Relaxed structures: Pb2ZrNbO6

Shear strain was applied to Pb2ZrNbO6 between [110] and [001]. The strain is the decrease of the right angle between them, in hundredths of a radian. Only the atoms relaxed in the strained cells.

Pb2ZrNbO6 (Fm-3m), unstable to distortion according to a learned potential, relaxed in PBE (GPAW):
{"group": "Fm-3m", "cell": {"a": 8.255}, "sites": [["Nb", "4a", 0, 0, 0], ["O", "24e", 0, 0, 0.2448], ["Pb", "8c", 0.25, 0.25, 0.25], ["Zr", "4b", 0, 0, 0.5]]}

Pb2ZrNbO6 (Fm-3m), +0.75% shear strain between [110] and [001], relaxed in PBE (GPAW):
{"group": "C2/m", "cell": {"a": 10.074, "b": 5.837, "c": 5.837, "beta": 124.98}, "sites": [["Nb", "2a", 0, 0, 0], ["O", "4i", 0.2447, 0, 0.2476], ["O", "8j", 0.0018, 0.2449, 0.2464], ["Pb", "4i", 0.2497, 0.5, 0.2588], ["Zr", "2d", 0, 0.5, 0.5]]}

Pb2ZrNbO6 (Fm-3m), +1.5% shear strain between [110] and [001], relaxed in PBE (GPAW):
{"group": "C2/m", "cell": {"a": 10.039, "b": 5.837, "c": 5.837, "beta": 124.69}, "sites": [["Nb", "2a", 0, 0, 0], ["O", "4i", 0.2448, 0, 0.2485], ["O", "8j", 0.0031, 0.2453, 0.2473], ["Pb", "4i", 0.249, 0.5, 0.2631], ["Zr", "2d", 0, 0.5, 0.5]]}

Pb2ZrNbO6 (Fm-3m), +2.25% shear strain between [110] and [001], relaxed in PBE (GPAW):
{"group": "C2/m", "cell": {"a": 10.003, "b": 5.837, "c": 5.837, "beta": 124.4}, "sites": [["Nb", "2a", 0, 0, 0], ["O", "4i", 0.2449, 0, 0.2482], ["O", "8j", 0.0033, 0.2453, 0.2476], ["Pb", "4i", 0.2494, 0.5, 0.2637], ["Zr", "2d", 0, 0.5, 0.5]]}
